Relaxed structures: Ga3AlN3As

One point defect at a time was put into Ga3AlN3As: N-on-As antisite; F interstitial. The perfect cell has 32 atoms. Its lattice was held, and the atoms relaxed.

Ga3AlN3As (Cm), relaxed in r2SCAN:
{"group": "Cm", "cell": {"a": 12.535, "b": 3.353, "c": 5.874, "beta": 117.8}, "sites": [["Al", "2a", 0.2495, 0, 0.5421], ["As", "2a", 0.3156, 0, 0.981], ["Ga", "2a", 0.0226, 0.5, 0.2012], ["Ga", "2a", 0.2278, 0.5, 0.0946], ["Ga", "2a", 0.498, 0.5, 0.6626], ["N", "2a", 0.0515, 0.5, 0.8843], ["N", "2a", 0.078, 0, 0.4087], ["N", "2a", 0.307, 0.5, 0.4754]]}

Ga3AlN3As (Cm), relaxed in PBEsol:
{"group": "Cm", "cell": {"a": 12.55, "b": 3.335, "c": 5.883, "beta": 117.69}, "sites": [["Al", "2a", 0.2494, 0, 0.5399], ["As", "2a", 0.3162, 0, 0.9794], ["Ga", "2a", 0.0232, 0.5, 0.2028], ["Ga", "2a", 0.2265, 0.5, 0.0948], ["Ga", "2a", 0.498, 0.5, 0.6627], ["N", "2a", 0.0509, 0.5, 0.885], ["N", "2a", 0.0779, 0, 0.4108], ["N", "2a", 0.3079, 0.5, 0.4746]]}

Ga3AlN3As (Cm), relaxed in r2SCAN+D3(BJ)-ATM:
{"group": "Cm", "cell": {"a": 12.495, "b": 3.346, "c": 5.853, "beta": 117.77}, "sites": [["Al", "2a", 0.2498, 0, 0.5423], ["As", "2a", 0.3156, 0, 0.9813], ["Ga", "2a", 0.0227, 0.5, 0.2014], ["Ga", "2a", 0.2276, 0.5, 0.0942], ["Ga", "2a", 0.4978, 0.5, 0.662], ["N", "2a", 0.0511, 0.5, 0.8838], ["N", "2a", 0.078, 0, 0.4092], ["N", "2a", 0.3073, 0.5, 0.4758]]}

A neutral N-on-As antisite in Ga3AlN3As (Cm), 32-atom cell, relaxed in r2SCAN:
32
Lattice="0 -6.7057 0 2.7646 -3.3528 -5.1824 9.7956 3.3528 5.1946" pbc="T T T"
Ga 2.372 -8.382 -4.258
N 4.17 -8.382 -3.354
As 4.112 -5.029 -3.343
Ga 4.332 -6.888 -2.051
Ga 4.332 -3.17 -2.051
Ga 7.138 -5.029 -1.765
Ga 0.972 -6.724 -1.732
Ga 0.972 -3.334 -1.732
Ga 7.225 -1.676 -1.696
N 6.142 -6.748 -1.181
N 6.142 -3.31 -1.181
N 2.786 -6.729 -0.73
N 9.105 -5.029 -0.687
N 2.786 -3.33 -0.73
N 9.147 -1.676 -0.658
Al 2.995 -1.676 0.233
Al 9.383 -3.383 0.276
Al 9.383 0.031 0.276
Al 2.821 -5.029 0.411
Ga 5.506 -3.362 0.766
Ga 11.878 -1.676 0.801
Ga 5.506 0.01 0.766
N 4.519 -5.029 1.349
N 4.577 -1.676 1.313
N 10.999 -3.403 1.358
N 10.999 0.05 1.358
As 7.614 -3.325 1.798
As 7.614 -0.027 1.798
Ga 7.918 1.676 3.296
Ga 7.966 -1.676 3.38
N 9.732 1.676 4.04
N 9.823 -1.676 4.123

A neutral N-on-As antisite in Ga3AlN3As (Cm), 32-atom cell, relaxed in PBEsol:
32
Lattice="0 -6.6709 0 2.7745 -3.3355 -5.1877 9.8232 3.3355 5.196" pbc="T T T"
Ga 2.386 -8.339 -4.254
N 4.181 -8.339 -3.36
As 4.131 -5.003 -3.354
Ga 4.347 -6.856 -2.048
Ga 4.347 -3.151 -2.048
Ga 7.152 -5.003 -1.768
Ga 0.979 -6.689 -1.734
Ga 0.979 -3.318 -1.734
Ga 7.246 -1.668 -1.697
N 6.157 -6.713 -1.178
N 6.157 -3.293 -1.178
N 2.792 -6.687 -0.738
N 9.129 -5.003 -0.699
N 2.792 -3.32 -0.738
N 9.175 -1.668 -0.673
Al 3.006 -1.668 0.225
Al 9.422 -3.365 0.266
Al 9.422 0.03 0.266
Al 2.822 -5.003 0.408
Ga 5.507 -3.346 0.761
Ga 11.914 -1.668 0.801
Ga 5.507 0.011 0.761
N 4.585 -1.668 1.32
N 4.527 -5.003 1.357
N 11.032 -3.387 1.363
N 11.032 0.052 1.363
As 7.632 -3.299 1.779
As 7.632 -0.037 1.779
Ga 7.951 1.668 3.305
Ga 8.001 -1.668 3.405
N 9.762 1.668 4.043
N 9.855 -1.668 4.131

A neutral N-on-As antisite in Ga3AlN3As (Cm), 32-atom cell, relaxed in r2SCAN+D3(BJ)-ATM:
32
Lattice="0 -6.6922 0 2.7557 -3.3461 -5.1636 9.7685 3.3461 5.1781" pbc="T T T"
Ga 2.365 -8.365 -4.242
N 4.157 -8.365 -3.341
As 4.097 -5.019 -3.328
Ga 4.323 -6.875 -2.041
Ga 4.323 -3.163 -2.041
Ga 7.125 -5.019 -1.754
Ga 0.97 -6.711 -1.728
Ga 0.97 -3.327 -1.728
Ga 7.209 -1.673 -1.688
N 6.127 -6.734 -1.175
N 6.127 -3.304 -1.175
N 2.778 -6.714 -0.726
N 9.07 -5.019 -0.686
N 2.778 -3.324 -0.726
N 9.116 -1.673 -0.656
Al 2.985 -1.673 0.234
Al 9.352 -3.376 0.274
Al 9.352 0.03 0.274
Al 2.812 -5.019 0.409
Ga 5.489 -3.356 0.765
Ga 11.842 -1.673 0.799
Ga 5.489 0.01 0.765
N 4.506 -5.019 1.348
N 4.563 -1.673 1.312
N 10.966 -3.397 1.354
N 10.966 0.051 1.354
As 7.59 -3.318 1.794
As 7.59 -0.028 1.794
Ga 7.898 1.673 3.284
Ga 7.945 -1.673 3.37
N 9.708 1.673 4.026
N 9.799 -1.673 4.11

A neutral F interstitial in Ga3AlN3As (Cm), 32-atom cell, relaxed in r2SCAN:
33
Lattice="0 -6.7057 0 2.7646 -3.3528 -5.1824 9.7956 3.3528 5.1946" pbc="T T T"
As 4.069 -8.397 -3.409
As 4.123 -5.044 -3.427
Ga 4.42 -6.695 -1.84
Ga 4.42 -3.394 -1.84
Ga 0.937 -6.706 -1.678
Ga 0.937 -3.383 -1.678
Ga 7.228 -5.044 -1.612
Ga 7.163 -1.692 -1.644
N 6.242 -6.667 -1.051
N 6.242 -3.422 -1.051
N 2.747 -6.676 -0.739
N 2.747 -3.413 -0.739
F 4.597 -1.692 -0.703
N 9.074 -1.692 -0.658
N 9.116 -5.044 -0.634
Al 2.978 -5.044 0.211
Al 3.092 -1.692 0.218
Al 9.299 -3.367 0.279
Al 9.299 -0.016 0.279
Ga 11.795 -5.044 0.834
Ga 5.496 -3.356 0.917
Ga 11.814 -1.692 0.861
Ga 5.496 -0.027 0.917
N 4.536 -5.044 1.369
N 10.859 -3.36 1.369
N 10.859 -0.023 1.369
N 4.564 -1.692 1.602
As 7.597 -3.383 1.848
As 7.597 -0.001 1.848
Ga 7.902 -1.692 3.36
Ga 7.921 1.661 3.388
N 9.697 -1.692 4.073
N 9.73 1.661 4.097

A neutral F interstitial in Ga3AlN3As (Cm), 32-atom cell, relaxed in PBEsol:
33
Lattice="0 -6.6709 0 2.7745 -3.3355 -5.1877 9.8232 3.3355 5.196" pbc="T T T"
As 4.131 -5.018 -3.459
As 4.086 -8.354 -3.407
Ga 4.443 -6.64 -1.839
Ga 4.443 -3.397 -1.839
Ga 0.939 -6.673 -1.678
Ga 0.939 -3.364 -1.678
Ga 7.258 -5.018 -1.609
Ga 7.181 -1.683 -1.646
N 6.264 -6.628 -1.044
N 6.264 -3.408 -1.044
N 2.756 -6.644 -0.753
N 2.756 -3.393 -0.753
N 9.142 -5.018 -0.653
F 4.633 -1.683 -0.698
N 9.095 -1.683 -0.672
Al 2.987 -5.018 0.209
Al 3.105 -1.683 0.205
Al 9.327 -3.35 0.269
Al 9.327 -0.015 0.269
Ga 11.832 -5.018 0.837
Ga 5.504 -3.338 0.922
Ga 11.835 -1.683 0.861
Ga 5.504 -0.028 0.922
N 4.541 -5.018 1.381
N 10.884 -3.345 1.377
N 10.884 -0.021 1.377
N 4.567 -1.683 1.607
As 7.618 -3.369 1.835
As 7.618 0.003 1.835
Ga 7.933 -1.683 3.361
Ga 7.947 1.653 3.396
N 9.728 -1.683 4.082
N 9.759 1.653 4.104

A neutral F interstitial in Ga3AlN3As (Cm), 32-atom cell, relaxed in r2SCAN+D3(BJ)-ATM:
33
Lattice="0 -6.6922 0 2.7557 -3.3461 -5.1636 9.7685 3.3461 5.1781" pbc="T T T"
As 4.055 -8.38 -3.397
As 4.109 -5.034 -3.417
Ga 4.411 -6.679 -1.835
Ga 4.411 -3.389 -1.835
Ga 0.936 -6.693 -1.674
Ga 0.936 -3.376 -1.674
Ga 7.211 -5.034 -1.6
Ga 7.145 -1.688 -1.638
N 6.228 -6.653 -1.043
N 6.228 -3.415 -1.043
N 2.739 -6.663 -0.738
N 2.739 -3.406 -0.738
F 4.59 -1.688 -0.7
N 9.044 -1.688 -0.653
N 9.089 -5.034 -0.63
Al 2.969 -5.034 0.209
Al 3.082 -1.688 0.215
Al 9.269 -3.36 0.279
Al 9.269 -0.016 0.279
Ga 11.759 -5.034 0.832
Ga 5.476 -3.348 0.915
Ga 11.778 -1.688 0.861
Ga 5.476 -0.028 0.915
N 4.521 -5.034 1.37
N 10.826 -3.353 1.369
N 10.826 -0.023 1.369
N 4.549 -1.688 1.6
As 7.572 -3.378 1.843
As 7.572 0.002 1.843
Ga 7.882 -1.688 3.347
Ga 7.901 1.658 3.381
N 9.673 -1.688 4.06
N 9.706 1.658 4.085
